Relaxed structures: BaSrO2

The outermost plane of Ba on both faces of a (11-20) film of BaSrO2 was replaced by Mg, Ca or Pb. The film has 16 atoms in its cell. They relaxed, at the in-plane lattice that an earlier step gave it.

A (11-20) film of BaSrO2, about 8 Å thick ({110} on the underlying cubic axes), relaxed in PBE:
16
Lattice="6.6132 0.0012 0 -2.1866 6.211 0 0 0 18.7323" pbc="T T F"
Ba -1.093 3.106 6.426
Sr 3.307 0.001 6.675
O 1.211 1.508 6.795
O 3.216 4.705 6.795
O 4.363 1.622 8.067
O 0.063 4.59 8.067
Sr 2.213 3.106 8.218
Ba 0 0 8.362
Ba -1.093 3.106 10.37
Sr 3.307 0.001 10.514
O 1.157 1.485 10.665
O 3.27 4.728 10.665
O 4.309 1.599 11.938
O 0.117 4.613 11.938
Sr 2.213 3.106 12.057
Ba 0 0 12.306

A (11-20) film of BaSrO2, about 8 Å thick ({110} on the underlying cubic axes), with Mg for the outermost Ba, relaxed in PBE:
16
Lattice="6.6132 0.0012 0 -2.1866 6.211 0 0 0 18.8804" pbc="T T F"
Sr 3.307 0.001 6.579
O 1.218 1.485 6.833
O 3.209 4.727 6.833
Mg -1.093 3.106 7.14
O 4.433 1.725 7.93
O -0.006 4.488 7.93
Sr 2.213 3.106 8.114
Ba 0 0 8.282
Ba -1.093 3.106 10.598
Sr 3.307 0.001 10.766
O 1.087 1.382 10.95
O 3.339 4.83 10.95
Mg 0 0 11.741
O 4.302 1.622 12.048
O 0.124 4.59 12.048
Sr 2.213 3.106 12.301

A (11-20) film of BaSrO2, about 8 Å thick ({110} on the underlying cubic axes), with Ca for the outermost Ba, relaxed in PBE:
16
Lattice="6.6132 0.0012 0 -2.1866 6.211 0 0 0 18.8804" pbc="T T F"
Sr 3.307 0.001 6.694
O 0.858 1.751 6.912
O 3.568 4.461 6.912
Ca -1.093 3.106 6.956
O 4.299 1.523 8.137
O 0.127 4.689 8.137
Sr 2.213 3.106 8.308
Ba 0 0 8.39
Ba -1.093 3.106 10.49
Sr 3.307 0.001 10.572
O 1.221 1.583 10.743
O 3.206 4.629 10.743
Ca 0 0 11.924
O 4.662 1.356 11.968
O -0.235 4.857 11.968
Sr 2.213 3.106 12.187

A (11-20) film of BaSrO2, about 8 Å thick ({110} on the underlying cubic axes), with Pb for the outermost Ba, relaxed in PBE:
16
Lattice="6.6132 0.0012 0 -2.1866 6.211 0 0 0 18.8804" pbc="T T F"
Sr 3.307 0.001 6.619
Pb -1.093 3.106 6.632
O 1.317 1.431 6.909
O 3.11 4.781 6.909
O 4.438 1.731 8.065
O -0.012 4.481 8.065
Sr 2.213 3.106 8.211
Ba 0 0 8.392
Ba -1.093 3.106 10.488
Sr 3.307 0.001 10.669
O 1.082 1.376 10.815
O 3.345 4.836 10.815
O 4.203 1.676 11.971
O 0.223 4.536 11.971
Pb 0 0 12.248
Sr 2.213 3.106 12.262
